Relaxed structures: NaYS2

In NaYS2, every Na atom was replaced by Li, K, Rb or Ag. Each began in the structure of NaYS2, and the atoms and the lattice relaxed within its symmetry.

AgYS2 (R-3m), unstable to distortion according to a learned potential, relaxed in PBEsol (VASP):
{"group": "R-3m", "cell": {"a": 3.977, "c": 17.8}, "sites": [["Ag", "3a", 0, 0, 0], ["S", "6c", 0, 0, 0.249], ["Y", "3b", 0, 0, 0.5]]}

AgYS2 (R-3m), unstable to distortion according to a learned potential, relaxed in LDA (GPAW):
{"group": "R-3m", "cell": {"a": 3.946, "c": 17.492}, "sites": [["Ag", "3a", 0, 0, 0], ["S", "6c", 0, 0, 0.2497], ["Y", "3b", 0, 0, 0.5]]}

AgYS2 (R-3m), held on the lattice of NaYS2, relaxed in PBEsol (VASP):
{"group": "R-3m", "cell": {"a": 3.935, "c": 19.762}, "sites": [["Ag", "3a", 0, 0, 0], ["S", "6c", 0, 0, 0.2455], ["Y", "3b", 0, 0, 0.5]]}

AgYS2 (R-3m), held on the lattice of NaYS2, relaxed in LDA (GPAW):
{"group": "R-3m", "cell": {"a": 3.894, "c": 19.38}, "sites": [["Ag", "3a", 0, 0, 0], ["S", "6c", 0, 0, 0.2467], ["Y", "3b", 0, 0, 0.5]]}
